CsAg3O2 (P-3m1)

The starting structure is that of CsCu3O2 (P-3m1), with Cu replaced by Ag.

Structure relaxed by PBE in the program Quantum ESPRESSO. Also run on that structure: the hybrid HSE06@PBE (GPAW) and LAK (VASP). Relaxed separately: the machine-learned potential MACE-MPA-0.

Computing times, on virtual CPUs of a shared server
Method | k-points | One run
PBE (Quantum ESPRESSO) | 5×5×4 | 2.9 min on 2 CPUs
LAK (VASP) | 5×5×4 | not given
HSE06@PBE (GPAW) | 3×3×2 | not given
MACE-MPA-0 | n/a | under 1 s on 1 CPU
One run is the wall time to compute the 6-atom cell from scratch, at fixed geometry with those k-points, plus any analysis of its bands, orbitals and charges, which differs between methods.

A machine-learned potential finds that this structure, once disturbed, distorts and gains at least 7 meV per atom.

Trigonal, P-3m1 (No. 164), with a = 5.794 Å, c = 5.665 Å
O 2d (1/3, 2/3, 0.220)
Ag 3e (0, 1/2, 0)
Cs 1b (0, 0, 1/2)

Property | PBE | HSE06@PBE | MACE-MPA-0 | LAK
Band gap (eV) | 1.37 | 2.55 | n/a | 1.58
Formation energy (eV/atom) | −0.417 | n/a | −0.498 | n/a
Volume per atom (Å³) | 27.44 | n/a | 27.49 | n/a

In PBE the gap is indirect; the valence edge is mainly Ag d and O p. Local-orbital revPBE in the program SIESTA disagrees on the volume per atom, giving 30.21 Å³.

At 0 K, MACE-MPA-0 finds almost no stiffness against one strain.